Relaxed structures: NbN

One point defect at a time was put into NbN: Nb vacancy; H interstitial. The perfect cell has 36 atoms. Its lattice was held, and the atoms relaxed.

A neutral Nb vacancy in NbN (P63/mmc), 36-atom cell, relaxed in PBE (Quantum ESPRESSO):
{"group": "R3m", "cell": {"a": 8.948, "c": 16.693}, "sites": [["N", "9b", 0.0979, 0.549, 0.5529], ["N", "9b", 0.0998, 0.5499, 0.7232], ["N", "9b", 0.1103, 0.5551, 0.2238], ["N", "9b", 0.1104, 0.2208, 0.7228], ["N", "9b", 0.1104, 0.5552, 0.0557], ["N", "9b", 0.1106, 0.2213, 0.2214], ["Nb", "3a", 0, 0, 0.3054], ["Nb", "3a", 0, 0, 0.6399], ["Nb", "9b", 0.2207, 0.1104, 0.1341], ["Nb", "9b", 0.2207, 0.1104, 0.8092], ["Nb", "9b", 0.2216, 0.1108, 0.4732], ["Nb", "18c", 0.0033, 0.3335, 0.9723]]}

A neutral H interstitial in NbN (P63/mmc), 36-atom cell, relaxed in PBE (Quantum ESPRESSO):
{"group": "R3m", "cell": {"a": 8.948, "c": 16.693}, "sites": [["H", "3a", 0, 0, 0.1378], ["N", "9b", 0.1096, 0.5548, 0.7207], ["N", "9b", 0.1099, 0.5549, 0.8882], ["N", "9b", 0.1109, 0.2217, 0.3879], ["N", "9b", 0.1109, 0.2217, 0.7212], ["N", "9b", 0.1109, 0.2218, 0.5543], ["N", "9b", 0.1109, 0.2219, 0.8877], ["Nb", "3a", 0, 0, 0.3047], ["Nb", "3a", 0, 0, 0.6377], ["Nb", "3a", 0, 0, 0.9709], ["Nb", "9b", 0.2186, 0.4373, 0.8043], ["Nb", "9b", 0.2216, 0.1108, 0.4712], ["Nb", "9b", 0.2222, 0.4444, 0.4711], ["Nb", "18c", 0.0005, 0.3334, 0.3044]]}
